Relaxed structures: ZrPtGe2

Shear strain was applied to ZrPtGe2 between [010] and [100]. The strain is the decrease of the right angle between them, in hundredths of a radian. Indices refer to the conventional cell of the ordered crystal (Pmn21). Only the atoms relaxed in the strained cells.

ZrPtGe2 (Pmn21), relaxed in SCAN (VASP):
{"group": "Pmn2_1", "cell": {"a": 4.019, "b": 6.206, "c": 5.623}, "sites": [["Ge", "2a", 0, 0.415, 0.1346], ["Ge", "2a", 0, 0.8489, 0.3375], ["Pt", "2a", 0, 0.3461, 0.6897], ["Zr", "2a", 0, 0.8472, 0.8381]]}

ZrPtGe2 (Pmn21), +1.5% shear strain between [010] and [100], relaxed in PBE (Quantum ESPRESSO):
{"group": "P2_1", "cell": {"a": 4.108, "b": 5.608, "c": 6.276, "beta": 90.86}, "sites": [["Ge", "2a", 0.2446, 0.6421, 0.4083], ["Ge", "2a", 0.2477, 0.8375, 0.8484], ["Pt", "2a", 0.2534, 0.1823, 0.3497], ["Zr", "2a", 0.2515, 0.338, 0.8538]]}

ZrPtGe2 (Pmn21), +1.5% shear strain between [010] and [100], relaxed in SCAN (VASP):
{"group": "P2_1", "cell": {"a": 4.019, "b": 5.622, "c": 6.208, "beta": 90.86}, "sites": [["Ge", "2a", 0.2444, 0.6345, 0.415], ["Ge", "2a", 0.2479, 0.8376, 0.8488], ["Pt", "2a", 0.2534, 0.1896, 0.3461], ["Zr", "2a", 0.2519, 0.3383, 0.8472]]}

ZrPtGe2 (Pmn21), +3% shear strain between [010] and [100], relaxed in PBE (Quantum ESPRESSO):
{"group": "P2_1", "cell": {"a": 4.108, "b": 5.608, "c": 6.276, "beta": 91.72}, "sites": [["Ge", "2a", 0.2394, 0.6415, 0.4083], ["Ge", "2a", 0.2455, 0.8381, 0.8482], ["Pt", "2a", 0.2565, 0.1818, 0.3496], ["Zr", "2a", 0.2531, 0.3386, 0.8538]]}

ZrPtGe2 (Pmn21), +3% shear strain between [010] and [100], relaxed in SCAN (VASP):
{"group": "P2_1", "cell": {"a": 4.02, "b": 5.622, "c": 6.209, "beta": 91.72}, "sites": [["Ge", "2a", 0.2388, 0.6339, 0.415], ["Ge", "2a", 0.2459, 0.8381, 0.8486], ["Pt", "2a", 0.2566, 0.1891, 0.3461], ["Zr", "2a", 0.2539, 0.3388, 0.8473]]}

ZrPtGe2 (Pmn21), +4.5% shear strain between [010] and [100], relaxed in PBE (Quantum ESPRESSO):
{"group": "P2_1", "cell": {"a": 4.109, "b": 5.608, "c": 6.277, "beta": 92.58}, "sites": [["Ge", "2a", 0.2344, 0.6404, 0.4086], ["Ge", "2a", 0.2433, 0.8391, 0.848], ["Pt", "2a", 0.2596, 0.1809, 0.3492], ["Zr", "2a", 0.2546, 0.3396, 0.8536]]}

ZrPtGe2 (Pmn21), +4.5% shear strain between [010] and [100], relaxed in SCAN (VASP):
{"group": "P2_1", "cell": {"a": 4.02, "b": 5.622, "c": 6.21, "beta": 92.58}, "sites": [["Ge", "2a", 0.2335, 0.633, 0.415], ["Ge", "2a", 0.244, 0.8389, 0.8484], ["Pt", "2a", 0.2596, 0.1883, 0.3459], ["Zr", "2a", 0.256, 0.3398, 0.8471]]}
